Relaxed structures: In2AlN3

A uniaxial stress strained In2AlN3 along [0001]. Positive strain is tensile. Indices refer to the conventional cell of the ordered crystal (P3m1). The atoms and the rest of the lattice relaxed, so that the only stress is the imposed one.

In2AlN3 (P3m1), relaxed in N12 (VASP):
{"group": "P3m1", "cell": {"a": 3.36, "c": 8.324}, "sites": [["Al", "1a", 0, 0, 0.3371], ["In", "1b", "1/3", "2/3", 0.012], ["In", "1c", "2/3", "1/3", 0.6568], ["N", "1a", 0, 0, 0.5583], ["N", "1b", "1/3", "2/3", 0.2733], ["N", "1c", "2/3", "1/3", 0.9124]]}

In2AlN3 (P3m1), -0.5% uniaxial strain along [0001], relaxed in r2SCAN (VASP):
{"group": "P3m1", "cell": {"a": 3.385, "c": 8.346}, "sites": [["Al", "1a", 0, 0, 0.3368], ["In", "1b", "1/3", "2/3", 0.0116], ["In", "1c", "2/3", "1/3", 0.6567], ["N", "1a", 0, 0, 0.5589], ["N", "1b", "1/3", "2/3", 0.2732], ["N", "1c", "2/3", "1/3", 0.9128]]}

In2AlN3 (P3m1), -0.5% uniaxial strain along [0001], relaxed in PBEsol (Quantum ESPRESSO):
{"group": "P3m1", "cell": {"a": 3.376, "c": 8.311}, "sites": [["Al", "1a", 0, 0, 0.336], ["In", "1b", "1/3", "2/3", 0.0113], ["In", "1c", "2/3", "1/3", 0.657], ["N", "1a", 0, 0, 0.56], ["N", "1b", "1/3", "2/3", 0.2726], ["N", "1c", "2/3", "1/3", 0.9131]]}

In2AlN3 (P3m1), -0.5% uniaxial strain along [0001], relaxed in N12 (VASP):
{"group": "P3m1", "cell": {"a": 3.364, "c": 8.282}, "sites": [["Al", "1a", 0, 0, 0.3369], ["In", "1b", "1/3", "2/3", 0.0117], ["In", "1c", "2/3", "1/3", 0.6564], ["N", "1a", 0, 0, 0.5587], ["N", "1b", "1/3", "2/3", 0.2736], ["N", "1c", "2/3", "1/3", 0.9128]]}

In2AlN3 (P3m1), -0.5% uniaxial strain along [0001], relaxed in AM05 (VASP):
{"group": "P3m1", "cell": {"a": 3.382, "c": 8.323}, "sites": [["Al", "1a", 0, 0, 0.3361], ["In", "1b", "1/3", "2/3", 0.0114], ["In", "1c", "2/3", "1/3", 0.6568], ["N", "1a", 0, 0, 0.5597], ["N", "1b", "1/3", "2/3", 0.2729], ["N", "1c", "2/3", "1/3", 0.9131]]}

In2AlN3 (P3m1), -1% uniaxial strain along [0001], relaxed in r2SCAN (VASP):
{"group": "P3m1", "cell": {"a": 3.389, "c": 8.304}, "sites": [["Al", "1a", 0, 0, 0.3365], ["In", "1b", "1/3", "2/3", 0.0112], ["In", "1c", "2/3", "1/3", 0.6563], ["N", "1a", 0, 0, 0.5593], ["N", "1b", "1/3", "2/3", 0.2735], ["N", "1c", "2/3", "1/3", 0.9132]]}

In2AlN3 (P3m1), -1% uniaxial strain along [0001], relaxed in PBEsol (Quantum ESPRESSO):
{"group": "P3m1", "cell": {"a": 3.381, "c": 8.27}, "sites": [["Al", "1a", 0, 0, 0.3357], ["In", "1b", "1/3", "2/3", 0.0109], ["In", "1c", "2/3", "1/3", 0.6566], ["N", "1a", 0, 0, 0.5604], ["N", "1b", "1/3", "2/3", 0.273], ["N", "1c", "2/3", "1/3", 0.9134]]}

In2AlN3 (P3m1), -1% uniaxial strain along [0001], relaxed in N12 (VASP):
{"group": "P3m1", "cell": {"a": 3.368, "c": 8.241}, "sites": [["Al", "1a", 0, 0, 0.3366], ["In", "1b", "1/3", "2/3", 0.0113], ["In", "1c", "2/3", "1/3", 0.656], ["N", "1a", 0, 0, 0.5591], ["N", "1b", "1/3", "2/3", 0.2739], ["N", "1c", "2/3", "1/3", 0.9131]]}

In2AlN3 (P3m1), -1% uniaxial strain along [0001], relaxed in AM05 (VASP):
{"group": "P3m1", "cell": {"a": 3.386, "c": 8.281}, "sites": [["Al", "1a", 0, 0, 0.3358], ["In", "1b", "1/3", "2/3", 0.011], ["In", "1c", "2/3", "1/3", 0.6564], ["N", "1a", 0, 0, 0.5602], ["N", "1b", "1/3", "2/3", 0.2732], ["N", "1c", "2/3", "1/3", 0.9134]]}

In2AlN3 (P3m1), -1.5% uniaxial strain along [0001], relaxed in r2SCAN (VASP):
{"group": "P3m1", "cell": {"a": 3.394, "c": 8.262}, "sites": [["Al", "1a", 0, 0, 0.3362], ["In", "1b", "1/3", "2/3", 0.0108], ["In", "1c", "2/3", "1/3", 0.6559], ["N", "1a", 0, 0, 0.5597], ["N", "1b", "1/3", "2/3", 0.2738], ["N", "1c", "2/3", "1/3", 0.9136]]}

In2AlN3 (P3m1), -1.5% uniaxial strain along [0001], relaxed in PBEsol (Quantum ESPRESSO):
{"group": "P3m1", "cell": {"a": 3.385, "c": 8.228}, "sites": [["Al", "1a", 0, 0, 0.3354], ["In", "1b", "1/3", "2/3", 0.0104], ["In", "1c", "2/3", "1/3", 0.6561], ["N", "1a", 0, 0, 0.5609], ["N", "1b", "1/3", "2/3", 0.2733], ["N", "1c", "2/3", "1/3", 0.9138]]}

In2AlN3 (P3m1), -1.5% uniaxial strain along [0001], relaxed in N12 (VASP):
{"group": "P3m1", "cell": {"a": 3.372, "c": 8.199}, "sites": [["Al", "1a", 0, 0, 0.3363], ["In", "1b", "1/3", "2/3", 0.0109], ["In", "1c", "2/3", "1/3", 0.6556], ["N", "1a", 0, 0, 0.5595], ["N", "1b", "1/3", "2/3", 0.2742], ["N", "1c", "2/3", "1/3", 0.9135]]}

In2AlN3 (P3m1), -1.5% uniaxial strain along [0001], relaxed in AM05 (VASP):
{"group": "P3m1", "cell": {"a": 3.391, "c": 8.24}, "sites": [["Al", "1a", 0, 0, 0.3355], ["In", "1b", "1/3", "2/3", 0.0106], ["In", "1c", "2/3", "1/3", 0.656], ["N", "1a", 0, 0, 0.5606], ["N", "1b", "1/3", "2/3", 0.2735], ["N", "1c", "2/3", "1/3", 0.9138]]}

In2AlN3 (P3m1), -1.5% uniaxial strain along [0001], other dimensions held, relaxed in r2SCAN (VASP):
{"group": "P3m1", "cell": {"a": 3.381, "c": 8.262}, "sites": [["Al", "1a", 0, 0, 0.3362], ["In", "1b", "1/3", "2/3", 0.0112], ["In", "1c", "2/3", "1/3", 0.6561], ["N", "1a", 0, 0, 0.5594], ["N", "1b", "1/3", "2/3", 0.2738], ["N", "1c", "2/3", "1/3", 0.9133]]}

In2AlN3 (P3m1), -1.5% uniaxial strain along [0001], other dimensions held, relaxed in PBEsol (Quantum ESPRESSO):
{"group": "P3m1", "cell": {"a": 3.372, "c": 8.228}, "sites": [["Al", "1a", 0, 0, 0.3354], ["In", "1b", "1/3", "2/3", 0.0109], ["In", "1c", "2/3", "1/3", 0.6564], ["N", "1a", 0, 0, 0.5605], ["N", "1b", "1/3", "2/3", 0.2732], ["N", "1c", "2/3", "1/3", 0.9135]]}

In2AlN3 (P3m1), -1.5% uniaxial strain along [0001], other dimensions held, relaxed in N12 (VASP):
{"group": "P3m1", "cell": {"a": 3.36, "c": 8.199}, "sites": [["Al", "1a", 0, 0, 0.3363], ["In", "1b", "1/3", "2/3", 0.0112], ["In", "1c", "2/3", "1/3", 0.6559], ["N", "1a", 0, 0, 0.5592], ["N", "1b", "1/3", "2/3", 0.2741], ["N", "1c", "2/3", "1/3", 0.9133]]}

In2AlN3 (P3m1), -1.5% uniaxial strain along [0001], other dimensions held, relaxed in AM05 (VASP):
{"group": "P3m1", "cell": {"a": 3.378, "c": 8.24}, "sites": [["Al", "1a", 0, 0, 0.3355], ["In", "1b", "1/3", "2/3", 0.011], ["In", "1c", "2/3", "1/3", 0.6562], ["N", "1a", 0, 0, 0.5602], ["N", "1b", "1/3", "2/3", 0.2735], ["N", "1c", "2/3", "1/3", 0.9136]]}
